Relaxed structures: Hg2Sb2Te5

Biaxial strain was applied to Hg2Sb2Te5 in the (0001) plane. Positive strain is tensile. Indices refer to the conventional cell of the ordered crystal (P-3m1). The atoms and the rest of the lattice relaxed, so that the only stress is the imposed one.

Hg2Sb2Te5 (P-3m1), -2% biaxial strain in the (0001) plane, relaxed in PBE+D3(BJ) (VASP):
{"group": "P-3m1", "cell": {"a": 4.233, "c": 16.945}, "sites": [["Hg", "2d", "1/3", "2/3", 0.1021], ["Sb", "2c", 0, 0, 0.3221], ["Te", "1a", 0, 0, 0], ["Te", "2d", "1/3", "2/3", 0.425], ["Te", "2d", "1/3", "2/3", 0.7914]]}

Hg2Sb2Te5 (P-3m1), -1% biaxial strain in the (0001) plane, relaxed in PBE+D3(BJ) (VASP):
{"group": "P-3m1", "cell": {"a": 4.276, "c": 16.709}, "sites": [["Hg", "2d", "1/3", "2/3", 0.1026], ["Sb", "2c", 0, 0, 0.3228], ["Te", "1a", 0, 0, 0], ["Te", "2d", "1/3", "2/3", 0.4257], ["Te", "2d", "1/3", "2/3", 0.7911]]}

Hg2Sb2Te5 (P-3m1), +1% biaxial strain in the (0001) plane, relaxed in PBE+D3(BJ) (VASP):
{"group": "P-3m1", "cell": {"a": 4.363, "c": 16.258}, "sites": [["Hg", "2d", "1/3", "2/3", 0.1034], ["Sb", "2c", 0, 0, 0.324], ["Te", "1a", 0, 0, 0], ["Te", "2d", "1/3", "2/3", 0.4268], ["Te", "2d", "1/3", "2/3", 0.7904]]}

Hg2Sb2Te5 (P-3m1), +2% biaxial strain in the (0001) plane, relaxed in PBE+D3(BJ) (VASP):
{"group": "P-3m1", "cell": {"a": 4.406, "c": 16.044}, "sites": [["Hg", "2d", "1/3", "2/3", 0.1036], ["Sb", "2c", 0, 0, 0.3246], ["Te", "1a", 0, 0, 0], ["Te", "2d", "1/3", "2/3", 0.4272], ["Te", "2d", "1/3", "2/3", 0.79]]}

Hg2Sb2Te5 (P-3m1), +2% biaxial strain in the (0001) plane, other dimensions held, relaxed in PBE+D3(BJ) (VASP):
{"group": "P-3m1", "cell": {"a": 4.406, "c": 16.491}, "sites": [["Hg", "2d", "1/3", "2/3", 0.1028], ["Sb", "2c", 0, 0, 0.3226], ["Te", "1a", 0, 0, 0], ["Te", "2d", "1/3", "2/3", 0.4237], ["Te", "2d", "1/3", "2/3", 0.7911]]}
